Relaxed structures: W4SeTe7

One point defect at a time was put into W4SeTe7: W vacancy (site 4 of 4); Te vacancy (site 6 of 7); Se-on-Te antisite (site 6 of 7). The perfect cell has 36 atoms. Its lattice was held, and the atoms relaxed.

A neutral W vacancy (site 4 of 4) in W4SeTe7 (P3m1), 36-atom cell, spin-polarized, relaxed in rVV10:
{"group": "P31m", "cell": {"a": 6.173, "c": 28.281}, "sites": [["Se", "3c", 0, 0.3356, 0.1888], ["Te", "1a", 0, 0, 0.3041], ["Te", "1a", 0, 0, 0.4336], ["Te", "1a", 0, 0, 0.8117], ["Te", "1a", 0, 0, 0.9427], ["Te", "2b", "1/3", "2/3", 0.3033], ["Te", "2b", "1/3", "2/3", 0.4342], ["Te", "2b", "1/3", "2/3", 0.8119], ["Te", "2b", "1/3", "2/3", 0.9422], ["Te", "3c", 0, 0.3333, 0.5576], ["Te", "3c", 0, 0.3333, 0.6881], ["Te", "3c", 0, 0.3506, 0.0685], ["W", "1a", 0, 0, 0.6229], ["W", "2b", "1/3", "2/3", 0.1391], ["W", "2b", "1/3", "2/3", 0.6228], ["W", "3c", 0, 0.3327, 0.877], ["W", "3c", 0, 0.3357, 0.3688]]}

A neutral Te vacancy (site 6 of 7) in W4SeTe7 (P3m1), 36-atom cell, relaxed in rVV10:
{"group": "P31m", "cell": {"a": 6.173, "c": 28.281}, "sites": [["Se", "3c", 0, 0.3328, 0.1897], ["Te", "1a", 0, 0, 0.4415], ["Te", "1a", 0, 0, 0.8126], ["Te", "1a", 0, 0, 0.9431], ["Te", "2b", "1/3", "2/3", 0.3049], ["Te", "2b", "1/3", "2/3", 0.4285], ["Te", "2b", "1/3", "2/3", 0.8126], ["Te", "2b", "1/3", "2/3", 0.9431], ["Te", "3c", 0, 0.3329, 0.6889], ["Te", "3c", 0, 0.3334, 0.0672], ["Te", "3c", 0, 0.3345, 0.5585], ["W", "1a", 0, 0, 0.1327], ["W", "1a", 0, 0, 0.6235], ["W", "2b", "1/3", "2/3", 0.1328], ["W", "2b", "1/3", "2/3", 0.6238], ["W", "3c", 0, 0.2877, 0.3679], ["W", "3c", 0, 0.3334, 0.8779]]}

A neutral Se-on-Te antisite (site 6 of 7) in W4SeTe7 (P3m1), 36-atom cell, relaxed in rVV10:
{"group": "P31m", "cell": {"a": 6.173, "c": 28.281}, "sites": [["Se", "1a", 0, 0, 0.3103], ["Se", "3c", 0, 0.3326, 0.1895], ["Te", "1a", 0, 0, 0.4364], ["Te", "1a", 0, 0, 0.8123], ["Te", "1a", 0, 0, 0.9427], ["Te", "2b", "1/3", "2/3", 0.3041], ["Te", "2b", "1/3", "2/3", 0.4327], ["Te", "2b", "1/3", "2/3", 0.8123], ["Te", "2b", "1/3", "2/3", 0.9427], ["Te", "3c", 0, 0.3332, 0.6884], ["Te", "3c", 0, 0.3336, 0.067], ["Te", "3c", 0, 0.3337, 0.558], ["W", "1a", 0, 0, 0.1325], ["W", "1a", 0, 0, 0.6232], ["W", "2b", "1/3", "2/3", 0.1326], ["W", "2b", "1/3", "2/3", 0.6233], ["W", "3c", 0, 0.322, 0.3686], ["W", "3c", 0, 0.3333, 0.8775]]}
